Relaxed structures: TaNbO5

One point defect at a time was put into strained TaNbO5: O vacancy (next to 2 Ta); Nb interstitial. The perfect cell has 28 atoms. Its lattice was held, and the atoms relaxed.

TaNbO5 (Pm), under +1% of biaxial strain in the (001) plane (on the ordered crystal's own axes), relaxed in PBEsol (VASP):
{"group": "Pm", "cell": {"a": 3.879, "b": 3.894, "c": 6.751, "beta": 106.63}, "sites": [["Nb", "1a", 0.3557, 0, 0.2108], ["O", "1a", 0.1837, 0, 0.8669], ["O", "1a", 0.5009, 0, 0.4997], ["O", "1a", 0.8148, 0, 0.1305], ["O", "1b", 0.3468, 0.5, 0.1974], ["O", "1b", 0.6485, 0.5, 0.7964], ["Ta", "1a", 0.6496, 0, 0.7983]]}

A neutral O vacancy (next to 2 Ta) in TaNbO5 (Pm), under +1% of biaxial strain in the (001) plane (on the ordered crystal's own axes), 28-atom cell, relaxed in PBEsol (VASP):
27
Lattice="0 7.7888 0 -1.969 -3.8944 6.4622 7.7573 3.8944 0.0271" pbc="T T T"
O 0.924 4.095 0.903
O 0.924 7.588 0.903
O 4.891 3.742 0.954
O 4.891 7.941 0.954
O 2.758 1.947 1.268
Ta 2.9 3.895 1.332
Ta 6.791 4.014 1.316
O 3.046 5.842 1.324
Ta 6.791 7.67 1.316
Ta 2.9 7.789 1.332
O 6.834 5.842 1.48
O 2.877 0.041 3.24
O 6.788 3.66 3.166
O 2.877 3.853 3.24
O 6.788 8.023 3.166
O -0.987 1.947 4.915
Nb -0.985 -0.006 5.075
Nb 2.866 -0.006 5.122
Nb -0.985 3.901 5.075
Nb 2.866 3.9 5.122
O 2.851 5.842 5.125
O 2.945 1.947 5.249
O -1.05 -1.947 5.25
O 0.927 0.018 5.645
O 0.927 3.876 5.645
O 4.828 -0.089 5.71
O 4.828 3.984 5.71

A neutral Nb interstitial in TaNbO5 (Pm), under +1% of biaxial strain in the (001) plane (on the ordered crystal's own axes), 28-atom cell, spin-polarized, relaxed in PBEsol (VASP):
29
Lattice="0 7.7888 0 -1.969 -3.8944 6.4622 7.7573 3.8944 0.0271" pbc="T T T"
O 0.919 0.211 0.804
O 0.919 3.683 0.804
O 4.765 3.94 0.867
O 4.765 7.743 0.867
O 6.806 9.736 1.24
Ta 6.758 3.918 1.275
O 6.618 5.842 1.257
Ta 6.758 7.765 1.275
Ta 2.835 3.875 1.375
Ta 2.835 7.808 1.375
O 2.853 1.947 1.562
O 2.241 5.842 1.621
O 6.769 3.921 3.175
O 6.769 7.762 3.175
O 3.037 4.192 3.258
O 3.037 7.491 3.258
Nb 1.597 5.842 3.732
O -0.129 -1.947 4.678
O 2.813 1.947 4.856
Nb -0.994 0.058 5.055
O -1.061 1.947 5.058
Nb -0.994 3.836 5.055
Nb 2.761 0.082 5.199
Nb 2.761 3.812 5.199
O 2.822 5.842 5.325
O 4.874 0.102 5.562
O 4.874 3.792 5.562
O 0.87 0.298 5.832
O 0.87 3.597 5.832
